Crystal record: Pb5CdS6 (C2/m)

This crystal was modelled from Pb5ZnTe6 (C2/m; itself made from PbTe by substitution) by replacing Zn by Cd, then replacing Te by S.

PBEsol: plane-wave DFT (VASP), gave the structure
HSE06@PBE: hybrid DFT (GPAW), at the PBEsol geometry
SevenNet-0: machine-learned potential, relaxed for itself
LAK: meta-GGA DFT (VASP), at the PBEsol geometry

Computing times, on virtual CPUs of a shared Intel Xeon server
Method | k-points | One run
PBEsol (VASP) | 4×4×4 | not given
LAK (VASP) | 4×4×4 | not given
HSE06@PBE (GPAW) | 2×2×2 | 2.1 min on 4 CPUs
SevenNet-0 | n/a | under 1 s on 1 CPU
One run is the wall time to compute the 12-atom cell from scratch, at fixed geometry with those k-points, plus any analysis of its bands, orbitals and charges, which differs between methods.

Spin-orbit coupling is left out of the properties listed below, though the crystal holds Pb. The formation energy's elemental references include the S8 molecule.

The crystal is monoclinic, C2/m (No. 12), with a = 7.146 Å, b = 12.309 Å, c = 7.155 Å, β = 109.6°. Its sites are Cd 2c (0, 0, 1/2); S 4i (0.235, 0, 0.251), 8j (0.265, 0.3430, 0.264); Pb 2b (0, 1/2, 0), 4g (0, 0.1662, 0), 4h (0, 0.3324, 1/2). Cd has 6 S at 2.74 to 2.83 Å; Pb has 6 S at 2.86 to 3.08 Å.

Property | Method and value
Band gap (eV) | PBEsol gives 0.66, HSE06@PBE gives 1.17, LAK gives 1.39
Formation energy (eV/atom) | PBEsol gives −0.538, SevenNet-0 gives −0.534
Volume per atom (Å³) | PBEsol gives 24.71, SevenNet-0 gives 26.09
Harmonic-mean hole mass (m_e) | LAK gives 0.43

In PBEsol the gap is indirect; the valence edge is mainly S p and Pb s; the conduction edge is mainly Pb p and S s.

At 0 K, SevenNet-0 finds it unstable against strain.